Computed properties of HgInTeI (P3m1)

This crystal was derived from HgGaTeI (P3m1) by replacing Ga by In.

Structure relaxed by HSE06+D3 in the program VASP. Also run on that structure: SCAN (VASP). Relaxed separately: r2SCAN+D3(BJ) (our DFT code) and the machine-learned potential MACE-MPA-0+D3(BJ).

Computing times, on virtual CPUs of a shared AMD EPYC server
Method | k-points | One run
HSE06+D3 (VASP) | 4×4×2 | not given
r2SCAN+D3(BJ) (our DFT code) | 7×7×3 | 31 s on 1 CPU
SCAN (VASP) | 7×7×3 | not given
MGGAC (VASP) | 7×7×3 | not given
DD-RSH-CAM (our DFT code) | 4×4×2 | 49 s on 1 CPU
MACE-MPA-0+D3(BJ) | n/a | under 1 s on 1 CPU
One run is the wall time to compute the 4-atom cell from scratch, at fixed geometry with those k-points, plus any analysis of its bands, orbitals and charges, which differs between methods. One run of DD-RSH-CAM (our DFT code) leaves out the run for its permittivity. Semilocal runs correct the energies, forces and stresses of HSE06+D3 (VASP) for a coarse k-mesh, and a single run's time leaves them out.

Spin-orbit coupling is left out of the properties listed below, though the crystal holds Hg, I and Te. The formation energy's elemental references include the I2 molecule. HSE06+D3 (VASP): In tests on layered crystals, this functional mostly had a layer's own lattice within 1%, but put the layers 2 to 3% too far apart. The HSE06+D3 k-mesh is coarse, which can put its gap about 0.05 eV off.

Property | HSE06+D3 | r2SCAN+D3(BJ) | MACE-MPA-0+D3(BJ) | SCAN
Band gap (eV) | 1.41 | 1.14 | n/a | 1.02
Formation energy (eV/atom) | n/a | −0.480 | −0.392 | n/a
Volume per atom (Å³) | 37.37 | 36.77 | 36.33 | n/a
Bulk modulus (GPa) | n/a | n/a | 17 | n/a
Harmonic-mean electron mass (m_e) | 0.145 | 0.144 | n/a | 0.137
Harmonic-mean hole mass (m_e) | 0.35 | 0.35 | n/a | n/a

In HSE06+D3 the valence edge is mainly I p and Te p. rVV10 in our DFT code disagrees on the band gap, giving 0.44 eV. LDA in the program VASP disagrees on the band gap, giving 0.53 eV.

At 0 K, rVV10 in our DFT code finds no imaginary vibration at the zone centre.

{"space_group": "P3m1 (No. 156)", "abc_angstrom": [4.337, 4.337, 9.175], "angles": [90, 90, 120], "sites": [["In", "1a", 0, 0, 0.7265], ["Te", "1b", 0.3333, 0.6667, 0.5811], ["I", "1c", 0.6667, 0.3333, 0.1996], ["Hg", "1a", 0, 0, 0.0175]]}